Relaxed structures: HfPtO4

The crystal structure of HfPtO4 was changed from I41md to Cmmm, C2/m or P2/m. The composition was held, and the atoms and the lattice relaxed within each structure's symmetry.

HfPtO4 (I41md), relaxed in HSE06+D3 (VASP):
{"group": "I4_1md", "cell": {"a": 6.636, "c": 6.298}, "sites": [["Hf", "4a", 0, 0, 0.2464], ["O", "8b", 0, 0.3028, 0.7495], ["O", "8b", 0, 0.3073, 0.2409], ["Pt", "4a", 0, 0, 0.751]]}

HfPtO4 (I41md), relaxed in rev-vdW-DF2 (VASP):
{"group": "I4_1md", "cell": {"a": 6.698, "c": 6.36}, "sites": [["Hf", "4a", 0, 0, 0.2462], ["O", "8b", 0, 0.3029, 0.7477], ["O", "8b", 0, 0.3068, 0.2427], ["Pt", "4a", 0, 0, 0.7512]]}

HfPtO4 (I41md), relaxed in r2SCAN+D3(BJ) (VASP):
{"group": "I4_1md", "cell": {"a": 6.658, "c": 6.33}, "sites": [["Hf", "4a", 0, 0, 0.2459], ["O", "8b", 0, 0.3032, 0.7481], ["O", "8b", 0, 0.3068, 0.2425], ["Pt", "4a", 0, 0, 0.7511]]}

HfPtO4 (Cmmm), started as Cmmm, relaxed in HSE06+D3 (VASP):
{"group": "Cmmm", "cell": {"a": 6.563, "b": 6.639, "c": 3.175}, "sites": [["Hf", "2c", 0, 0.5, 0.5], ["O", "4g", 0.1975, 0.5, 0], ["O", "4j", 0, 0.1859, 0.5], ["Pt", "2a", 0, 0, 0]]}

HfPtO4 (Cmmm), started as Cmmm, relaxed in rev-vdW-DF2 (VASP):
{"group": "Cmmm", "cell": {"a": 6.61, "b": 6.676, "c": 3.217}, "sites": [["Hf", "2c", 0, 0.5, 0.5], ["O", "4g", 0.1964, 0.5, 0], ["O", "4j", 0, 0.1866, 0.5], ["Pt", "2a", 0, 0, 0]]}

HfPtO4 (Cmmm), started as Cmmm, relaxed in r2SCAN+D3(BJ) (VASP):
{"group": "Cmmm", "cell": {"a": 6.579, "b": 6.644, "c": 3.197}, "sites": [["Hf", "2c", 0, 0.5, 0.5], ["O", "4g", 0.1964, 0.5, 0], ["O", "4j", 0, 0.1868, 0.5], ["Pt", "2a", 0, 0, 0]]}

HfPtO4 (C2/m), unstable to distortion according to a learned potential, relaxed in rev-vdW-DF2 (VASP):
{"group": "C2/m", "cell": {"a": 8.463, "b": 3.232, "c": 5.464, "beta": 102.41}, "sites": [["Hf", "2d", 0, 0.5, 0.5], ["O", "4i", 0.1151, 0.5, 0.8838], ["O", "4i", 0.1185, 0, 0.3713], ["Pt", "2a", 0, 0, 0]]}

HfPtO4 (C2/m), unstable to distortion according to a learned potential, relaxed in r2SCAN+D3(BJ) (VASP):
{"group": "C2/m", "cell": {"a": 8.382, "b": 3.215, "c": 5.454, "beta": 102.55}, "sites": [["Hf", "2d", 0, 0.5, 0.5], ["O", "4i", 0.1145, 0.5, 0.8829], ["O", "4i", 0.118, 0, 0.3707], ["Pt", "2a", 0, 0, 0]]}
